Relaxed structures: Sr2TiO4

One point defect at a time was put into strained Sr2TiO4: Sr vacancy; Ti vacancy. The perfect cell has 35 atoms. Its lattice was held, and the atoms relaxed.

Sr2TiO4 (Fmmm), under -2% of biaxial strain in the (110) plane (on the ordered crystal's own axes), relaxed in PBE (VASP):
{"group": "Fmmm", "cell": {"a": 5.439, "b": 5.625, "c": 12.426}, "sites": [["O", "8e", 0.25, 0.25, 0], ["O", "8i", 0, 0, 0.1594], ["Sr", "8i", 0, 0, 0.3549], ["Ti", "4a", 0, 0, 0]]}

A neutral Sr vacancy in Sr2TiO4 (Fmmm), under -2% of biaxial strain in the (110) plane (on the ordered crystal's own axes), 35-atom cell, spin-polarized, relaxed in PBE (VASP):
34
Lattice="8.158 0 -2.8126 5.4386 -6.2129 2.8126 -5.4386 -6.2129 -2.8126" pbc="T T T"
O 1.359 -6.211 -4.232
O 4.073 -6.237 -4.217
O -0.034 -8.155 -3.049
Sr 2.745 -4.385 -2.86
O 5.427 -4.236 -2.874
Sr 5.485 -10.589 -2.809
Sr 2.684 -8.016 -2.798
Ti 5.489 -6.294 -2.803
Ti -0.012 -6.249 -2.768
O 0.036 -4.233 -2.835
Sr 5.432 -1.806 -2.824
O 5.236 -8.164 -2.747
O 4.079 -12.321 -1.406
O -1.391 -6.211 -1.44
O 1.388 -6.191 -1.448
O 6.77 -6.191 -1.365
O 9.549 -6.211 -1.373
O 4.079 -6.112 -1.406
O 2.922 -8.164 -0.065
Sr 2.672 -10.589 -0.004
O 0 -10.525 0
Sr 5.474 -8.016 -0.015
Ti 2.669 -6.294 -0.01
Ti 8.17 -6.249 -0.044
Sr 0 -4.494 0
Sr 5.413 -4.385 0.047
O 8.122 -4.233 0.023
O 0 -2.025 0
Sr 2.726 -1.806 0.011
Ti 0 -0.008 0
O 2.731 -4.236 0.062
O 8.192 -8.155 0.236
O 4.085 -6.237 1.404
O 6.799 -6.211 1.419

A neutral Ti vacancy in Sr2TiO4 (Fmmm), under -2% of biaxial strain in the (110) plane (on the ordered crystal's own axes), 35-atom cell, spin-polarized, relaxed in PBE (VASP):
{"group": "C2/m", "cell": {"a": 12.246, "b": 12.426, "c": 8.629, "beta": 133.63}, "sites": [["O", "2c", 0, 0, 0.5], ["O", "2d", 0, 0.5, 0.5], ["O", "4g", 0, 0.1761, 0], ["O", "4i", 0.0992, 0.5, 0.2971], ["O", "4i", 0.107, 0, 0.3141], ["O", "4i", 0.1999, 0.5, 0.0981], ["O", "4i", 0.2084, 0, 0.107], ["O", "8j", 0.0998, 0.3396, 0.8017], ["O", "8j", 0.2034, 0.1598, 0.6045], ["Sr", "4g", 0, 0.3617, 0], ["Sr", "8j", 0.0946, 0.1406, 0.809], ["Sr", "8j", 0.2115, 0.3574, 0.6162], ["Ti", "4i", 0.1022, 0.5, 0.7981], ["Ti", "4i", 0.1979, 0, 0.5961]]}
